Relaxed structures: Sn2Se3

In Sn2Se3, every Sn atom was replaced by Ti or Pb. Each began in the structure of Sn2Se3, and the atoms and the lattice relaxed within its symmetry.

Sn2Se3 (R-3m), relaxed in r2SCAN+rVV10 (our DFT code):
{"group": "R-3m", "cell": {"a": 3.99, "c": 28.288}, "sites": [["Se", "3a", 0, 0, 0], ["Se", "6c", 0, 0, 0.217], ["Sn", "6c", 0, 0, 0.3972]]}

Sn2Se3 (R-3m), relaxed in rVV10 (our DFT code):
{"group": "R-3m", "cell": {"a": 4.107, "c": 27.877}, "sites": [["Se", "3a", 0, 0, 0], ["Se", "6c", 0, 0, 0.2119], ["Sn", "6c", 0, 0, 0.4003]]}

Sn2Se3 (R-3m), relaxed in vdW-DF3-opt1 (Quantum ESPRESSO):
{"group": "R-3m", "cell": {"a": 4.011, "c": 27.502}, "sites": [["Se", "3a", 0, 0, 0], ["Se", "6c", 0, 0, 0.2122], ["Sn", "6c", 0, 0, 0.3996]]}

Sn2Se3 (R-3m), relaxed in LDA (GPAW):
{"group": "R-3m", "cell": {"a": 3.952, "c": 26.949}, "sites": [["Se", "3a", 0, 0, 0], ["Se", "6c", 0, 0, 0.2114], ["Sn", "6c", 0, 0, 0.3998]]}

Ti2Se3 (R-3m), relaxed in r2SCAN+rVV10 (our DFT code):
{"group": "R-3m", "cell": {"a": 3.622, "c": 27.073}, "sites": [["Se", "3a", 0, 0, 0], ["Se", "6c", 0, 0, 0.2225], ["Ti", "6c", 0, 0, 0.3903]]}

Ti2Se3 (R-3m), relaxed in rVV10 (our DFT code):
{"group": "R-3m", "cell": {"a": 3.666, "c": 27.331}, "sites": [["Se", "3a", 0, 0, 0], ["Se", "6c", 0, 0, 0.2212], ["Ti", "6c", 0, 0, 0.3915]]}

Ti2Se3 (R-3m), relaxed in vdW-DF3-opt1 (Quantum ESPRESSO):
{"group": "R-3m", "cell": {"a": 3.592, "c": 26.803}, "sites": [["Se", "3a", 0, 0, 0], ["Se", "6c", 0, 0, 0.2208], ["Ti", "6c", 0, 0, 0.3904]]}

Ti2Se3 (R-3m), relaxed in LDA (SIESTA):
{"group": "R-3m", "cell": {"a": 3.559, "c": 26.772}, "sites": [["Se", "3a", 0, 0, 0], ["Se", "6c", 0, 0, 0.2193], ["Ti", "6c", 0, 0, 0.3919]]}

Pb2Se3 (R-3m), unstable to distortion according to a learned potential, relaxed in r2SCAN+rVV10 (our DFT code):
{"group": "R-3m", "cell": {"a": 4.165, "c": 27.354}, "sites": [["Pb", "6c", 0, 0, 0.4023], ["Se", "3a", 0, 0, 0], ["Se", "6c", 0, 0, 0.208]]}

Pb2Se3 (R-3m), unstable to distortion according to a learned potential, relaxed in rVV10 (our DFT code):
{"group": "R-3m", "cell": {"a": 4.302, "c": 27.079}, "sites": [["Pb", "6c", 0, 0, 0.4035], ["Se", "3a", 0, 0, 0], ["Se", "6c", 0, 0, 0.2052]]}

Pb2Se3 (R-3m), unstable to distortion according to a learned potential, relaxed in vdW-DF3-opt1 (Quantum ESPRESSO):
{"group": "R-3m", "cell": {"a": 4.203, "c": 26.623}, "sites": [["Pb", "6c", 0, 0, 0.4034], ["Se", "3a", 0, 0, 0], ["Se", "6c", 0, 0, 0.2049]]}

Pb2Se3 (R-3m), unstable to distortion according to a learned potential, relaxed in LDA (GPAW):
{"group": "R-3m", "cell": {"a": 4.133, "c": 26.147}, "sites": [["Pb", "6c", 0, 0, 0.4034], ["Se", "3a", 0, 0, 0], ["Se", "6c", 0, 0, 0.2043]]}

Pb2Se3 (R-3m), held on the lattice of Sn2Se3, relaxed in r2SCAN+rVV10 (our DFT code):
{"group": "R-3m", "cell": {"a": 3.99, "c": 28.282}, "sites": [["Pb", "6c", 0, 0, 0.4018], ["Se", "3a", 0, 0, 0], ["Se", "6c", 0, 0, 0.2075]]}

Pb2Se3 (R-3m), held on the lattice of Sn2Se3, relaxed in rVV10 (our DFT code):
{"group": "R-3m", "cell": {"a": 4.107, "c": 27.879}, "sites": [["Pb", "6c", 0, 0, 0.4029], ["Se", "3a", 0, 0, 0], ["Se", "6c", 0, 0, 0.2048]]}

Pb2Se3 (R-3m), held on the lattice of Sn2Se3, relaxed in vdW-DF3-opt1 (Quantum ESPRESSO):
{"group": "R-3m", "cell": {"a": 4.011, "c": 27.502}, "sites": [["Pb", "6c", 0, 0, 0.4028], ["Se", "3a", 0, 0, 0], ["Se", "6c", 0, 0, 0.2044]]}

Pb2Se3 (R-3m), held on the lattice of Sn2Se3, relaxed in LDA (SIESTA):
{"group": "R-3m", "cell": {"a": 4.015, "c": 27.133}, "sites": [["Pb", "6c", 0, 0, 0.4026], ["Se", "3a", 0, 0, 0], ["Se", "6c", 0, 0, 0.2044]]}
